Crystal record: Ba2Ga6SiGe (Amm2)

This crystal was modelled from BaGa3Si (I4mm) by making a 1 + 1 superlattice of Si and Ge (110) planes (on the ordered crystal's own axes).

VASP relaxed the cell in r2SCAN, with PBE PAW potentials (Si, Ga_d, Ge_d, Ba_sv_GW), a 520 eV cutoff, Gaussian smearing of 0.1 eV. That geometry also served for BEEF-vdW (VASP). A copy was also relaxed with PBEsol (GPAW) and the machine-learned potential PET-MAD-S 1.6.

Computing times, on virtual CPUs of a shared AMD EPYC server
Method | k-points | One run
r2SCAN (VASP) | 5×5×5 | not given
r2SCAN (GPAW) | 5×5×5 | 83 s on 6 CPUs
PBEsol (GPAW) | 5×5×5 | 92 s on 2 CPUs
BEEF-vdW (VASP) | 5×5×5 | not given
r2SCAN+D3(BJ) (GPAW) | 5×5×5 | 4.2 min on 2 CPUs
PET-MAD-S 1.6 | n/a | under 1 s on 1 CPU
One run is the wall time to compute the 10-atom cell from scratch, at fixed geometry with those k-points, plus any analysis of its bands, orbitals and charges, which differs between methods.

BEEF-vdW is a GGA with nonlocal correlation for dispersion forces, fitted with surface chemistry in mind. The density of states is a broadened average over interpolated bands, and can be 20% or more from the value at the Fermi level itself.

Method | Formation energy (eV/atom) | Volume per atom (Å³) | Bulk modulus (GPa) | Density of states within 0.4 eV of E_F (states/eV per atom)
r2SCAN | −0.443 | 22.27 | n/a | 0.22
PBEsol | −0.427 | 21.98 | n/a | 0.27
PET-MAD-S 1.6 | −0.453 | 22.16 | 51 | n/a
BEEF-vdW | n/a | n/a | n/a | 0.27

It has no band gap in r2SCAN, and the states at the Fermi level are mainly Ga p and Ga s. With 7×7×6 k-points in place of 5×5×5, r2SCAN gives a density of states within 0.4 eV of E_F of 0.25 states/eV per atom.

At 0 K, PET-MAD-S 1.6 finds no imaginary vibration in a supercell of 80 atoms.

Orthorhombic, Amm2 (No. 38), with a = 6.601 Å, b = 6.613 Å, c = 10.202 Å
Ge 2a (0, 0, 0.6232)
Si 2b (1/2, 0, 0.1238)
Ga 2a (0, 0, 0.3708), 2b (1/2, 0, 0.8745), 8f (0.253, 0.246, 0.2483)
Ba 2a (0, 0, 0.9985), 2b (1/2, 0, 0.5034)